Relaxed structures: NbRuCoNi

One point defect at a time was put into NbRuCoNi: Co vacancy; Nb-on-Co antisite; Nb vacancy. The perfect cell has 32 atoms. Its lattice was held, and the atoms relaxed.

A neutral Co vacancy in NbRuCoNi (Pmmm), 32-atom cell, spin-polarized, relaxed in PBEsol:
{"group": "Fmmm", "cell": {"a": 7.448, "b": 14.625, "c": 14.85}, "sites": [["Co", "4b", 0, 0, 0.5], ["Co", "8c", 0, 0.25, 0.25], ["Co", "8h", 0, 0.2489, 0.5], ["Co", "8i", 0, 0, 0.2527], ["Nb", "16k", 0.25, 0.1263, 0.25], ["Nb", "16o", 0.243, 0.1217, 0], ["Ni", "16m", 0, 0.1242, 0.3766], ["Ni", "16m", 0, 0.1283, 0.1284], ["Ru", "16j", 0.25, 0.25, 0.1233], ["Ru", "16n", 0.2418, 0, 0.1251]]}

A neutral Nb-on-Co antisite in NbRuCoNi (Pmmm), 32-atom cell, spin-polarized, relaxed in PBEsol:
{"group": "Fmmm", "cell": {"a": 7.448, "b": 14.625, "c": 14.85}, "sites": [["Co", "4b", 0, 0, 0.5], ["Co", "8c", 0, 0.25, 0.25], ["Co", "8h", 0, 0.2459, 0], ["Co", "8i", 0, 0, 0.2462], ["Nb", "4a", 0, 0, 0], ["Nb", "16k", 0.25, 0.1243, 0.25], ["Nb", "16o", 0.233, 0.1315, 0.5], ["Ni", "16m", 0, 0.1265, 0.372], ["Ni", "16m", 0, 0.1281, 0.1255], ["Ru", "16j", 0.25, 0.25, 0.1273], ["Ru", "16n", 0.2423, 0, 0.3754]]}

A neutral Nb vacancy in NbRuCoNi (Pmmm), 32-atom cell, spin-polarized, relaxed in PBEsol:
{"group": "Fmmm", "cell": {"a": 7.448, "b": 14.625, "c": 14.85}, "sites": [["Co", "16k", 0.25, 0.1251, 0.25], ["Co", "16o", 0.2441, 0.122, 0], ["Nb", "4b", 0, 0, 0.5], ["Nb", "8c", 0, 0.25, 0.25], ["Nb", "8h", 0, 0.2464, 0.5], ["Nb", "8i", 0, 0, 0.2512], ["Ni", "16j", 0.25, 0.25, 0.125], ["Ni", "16n", 0.2469, 0, 0.1232], ["Ru", "16m", 0, 0.12, 0.1186], ["Ru", "16m", 0, 0.1248, 0.3744]]}
